Relaxed structures: Ni7Au

Shear strain was applied to Ni7Au between [110] and [001]. The strain is the decrease of the right angle between them, in hundredths of a radian. Only the atoms relaxed in the strained cells.

Ni7Au (Fm-3m), +1.5% shear strain between [110] and [001], spin-polarized, relaxed in PBEsol:
{"group": "C2/m", "cell": {"a": 8.66, "b": 5.035, "c": 5.035, "beta": 124.69}, "sites": [["Au", "2a", 0, 0, 0], ["Ni", "2b", 0, 0.5, 0], ["Ni", "2c", 0, 0, 0.5], ["Ni", "2d", 0, 0.5, 0.5], ["Ni", "4e", 0.25, 0.25, 0], ["Ni", "4f", 0.25, 0.25, 0.5]]}

Ni7Au (Fm-3m), +3% shear strain between [110] and [001], spin-polarized, relaxed in PBEsol:
{"group": "C2/m", "cell": {"a": 8.598, "b": 5.035, "c": 5.036, "beta": 124.11}, "sites": [["Au", "2a", 0, 0, 0], ["Ni", "2b", 0, 0.5, 0], ["Ni", "2c", 0, 0, 0.5], ["Ni", "2d", 0, 0.5, 0.5], ["Ni", "4e", 0.25, 0.25, 0], ["Ni", "4f", 0.25, 0.25, 0.5]]}

Ni7Au (Fm-3m), +4.5% shear strain between [110] and [001], spin-polarized, relaxed in PBEsol:
{"group": "C2/m", "cell": {"a": 8.537, "b": 5.035, "c": 5.037, "beta": 123.54}, "sites": [["Au", "2a", 0, 0, 0], ["Ni", "2b", 0, 0.5, 0], ["Ni", "2c", 0, 0, 0.5], ["Ni", "2d", 0, 0.5, 0.5], ["Ni", "4e", 0.25, 0.25, 0], ["Ni", "4f", 0.25, 0.25, 0.5]]}
